Computed properties of Zr2TiN3 (P-62c)

Zr2TiN3 was built from TiO (P-62m) by replacing O by N, then replacing 66.7% of the Ti by Zr in an ordered pattern.

Method
r2SCAN: meta-GGA DFT (VASP), gave the structure
HSE06: hybrid DFT (VASP), at the r2SCAN geometry
PBEsol: plane-wave DFT (VASP), relaxed for itself
MACE-MPA-0: machine-learned potential, relaxed for itself

Computing times, on virtual CPUs of a shared Intel Xeon server
Method | k-points | One run
r2SCAN (VASP) | 7×7×6 | not given
r2SCAN (GPAW) | 7×7×6 | 12 min on 8 CPUs
PBEsol (VASP) | 7×7×6 | not given
LAK (VASP) | 7×7×6 | not given
MS0 (VASP) | 7×7×6 | not given
HSE12 (VASP) | 4×4×3 | not given
HSE06 (VASP) | 6×6×6 | not given
MACE-MPA-0 | n/a | under 1 s on 1 CPU
PBEsol+DMFT (w2dynamics) | 8×8×6 | not given
One run is the wall time to compute the 12-atom cell from scratch, at fixed geometry with those k-points, plus any analysis of its bands, orbitals and charges, which differs between methods. HSE06 (VASP) takes its exact exchange from every second k-point along each axis. DMFT's k-points and times are for primitive cells, which can have fewer atoms, and one run covers its bands and all the iterations of its loop.

HSE06 tends to make a metal's bands too wide and its moments too large, so a GGA is often nearer to measurement. The density of states is a broadened average over interpolated bands, and can be 20% or more from the value at the Fermi level itself.

Structure
data_Zr2TiN3
_symmetry_space_group_name_H-M 'P-62c'
_symmetry_Int_Tables_number 190
_cell_length_a 5.35
_cell_length_b 5.35
_cell_length_c 5.922
_cell_angle_alpha 90
_cell_angle_beta 90
_cell_angle_gamma 120
loop_
_atom_site_label
_atom_site_fract_x
_atom_site_fract_y
_atom_site_fract_z
N1 0 0.4089 0
Zr1 0 0 0
Zr2 0.3333 0.6667 0.25
Ti1 0.6667 0.3333 0.25

Properties
Formation energy (eV/atom): r2SCAN gives −1.587, PBEsol gives −1.544, MACE-MPA-0 gives −1.362
Volume per atom (Å³): r2SCAN gives 12.24, PBEsol gives 11.95, MACE-MPA-0 gives 12.31
Bulk modulus (GPa): MACE-MPA-0 gives 227
Density of states within 0.4 eV of E_F (states/eV per atom): r2SCAN gives 0.56, HSE06 gives 0.44, PBEsol gives 0.57

It has no band gap in r2SCAN, and the states at the Fermi level are mainly Zr d and Ti d. It has none in HSE06 either. Dynamical mean-field theory (PBEsol+DMFT in w2dynamics; U = 4.6 eV and J = 0.57 eV on Ti d; a static U of 6 eV on N p) describes the paramagnet at 600 K. Such results depend on U and J, and some true Mott insulators stay metals. The paramagnet is a Fermi liquid. It has a mass enhancement of 1.1 and no large unscreened d moment.

Stability
At 0 K, MACE-MPA-0 finds it unstable, with imaginary vibration in a supercell of 48 atoms (down to 49i cm⁻¹). Its r2SCAN energy of mixing from TiN and ZrN in the P-62m structure is +53 meV/atom.